Relaxed structures: Ag4Cd4Bi

In Ag4Cd4Bi, every Cd atom was replaced by Ni or Pt. Each began in the structure of Ag4Cd4Bi, and the atoms and the lattice relaxed within its symmetry.

Ag4Cd4Bi (I4/mmm), relaxed in r2SCAN:
{"group": "I4/mmm", "cell": {"a": 9.382, "c": 4.163}, "sites": [["Ag", "8h", 0.1762, 0.1762, 0.5], ["Bi", "2a", 0, 0, 0], ["Cd", "8i", 0, 0.3333, 0]]}

Ag4Cd4Bi (I4/mmm), relaxed in PBEsol:
{"group": "I4/mmm", "cell": {"a": 9.286, "c": 4.091}, "sites": [["Ag", "8h", 0.1754, 0.1754, 0.5], ["Bi", "2a", 0, 0, 0], ["Cd", "8i", 0, 0.3333, 0]]}

Ag4Cd4Bi (I4/mmm), relaxed in HSE06:
{"group": "I4/mmm", "cell": {"a": 9.429, "c": 4.193}, "sites": [["Ag", "8h", 0.1748, 0.1748, 0.5], ["Bi", "2a", 0, 0, 0], ["Cd", "8i", 0, 0.3329, 0]]}

Ag4Ni4Bi (I4/mmm), spin-polarized, relaxed in PBEsol:
{"group": "I4/mmm", "cell": {"a": 8.08, "c": 4.11}, "sites": [["Ag", "8h", 0.176, 0.176, 0.5], ["Bi", "2a", 0, 0, 0], ["Ni", "8i", 0, 0.3558, 0]]}

Ag4Ni4Bi (I4/mmm), spin-polarized, relaxed in HSE06 (doubtful):
{"group": "I4/mmm", "cell": {"a": 8.237, "c": 4.417}, "sites": [["Ag", "8h", 0.1762, 0.1762, 0.5], ["Bi", "2a", 0, 0, 0], ["Ni", "8i", 0, 0.3499, 0]]}

Ag4Pt4Bi (I4/mmm), relaxed in PBEsol:
{"group": "I4/mmm", "cell": {"a": 8.553, "c": 4.128}, "sites": [["Ag", "8h", 0.173, 0.173, 0.5], ["Bi", "2a", 0, 0, 0], ["Pt", "8i", 0, 0.3408, 0]]}

Ag4Pt4Bi (I4/mmm), relaxed in HSE06:
{"group": "I4/mmm", "cell": {"a": 8.518, "c": 4.265}, "sites": [["Ag", "8h", 0.1725, 0.1725, 0.5], ["Bi", "2a", 0, 0, 0], ["Pt", "8i", 0, 0.3401, 0]]}

Ag4Ni4Bi (I4/mmm), held on the lattice of Ag4Cd4Bi, spin-polarized, relaxed in r2SCAN:
{"group": "I4/mmm", "cell": {"a": 9.382, "c": 4.163}, "sites": [["Ag", "8h", 0.1794, 0.1794, 0.5], ["Bi", "2a", 0, 0, 0], ["Ni", "8i", 0, 0.3792, 0]]}

Ag4Ni4Bi (I4/mmm), held on the lattice of Ag4Cd4Bi, spin-polarized, relaxed in PBEsol:
{"group": "I4/mmm", "cell": {"a": 9.287, "c": 4.091}, "sites": [["Ag", "8h", 0.1786, 0.1786, 0.5], ["Bi", "2a", 0, 0, 0], ["Ni", "8i", 0, 0.3763, 0]]}

Ag4Ni4Bi (I4/mmm), held on the lattice of Ag4Cd4Bi, spin-polarized, relaxed in HSE06 (doubtful):
{"group": "I4/mmm", "cell": {"a": 9.43, "c": 4.192}, "sites": [["Ag", "8h", 0.1767, 0.1767, 0.5], ["Bi", "2a", 0, 0, 0], ["Ni", "8i", 0, 0.3614, 0]]}
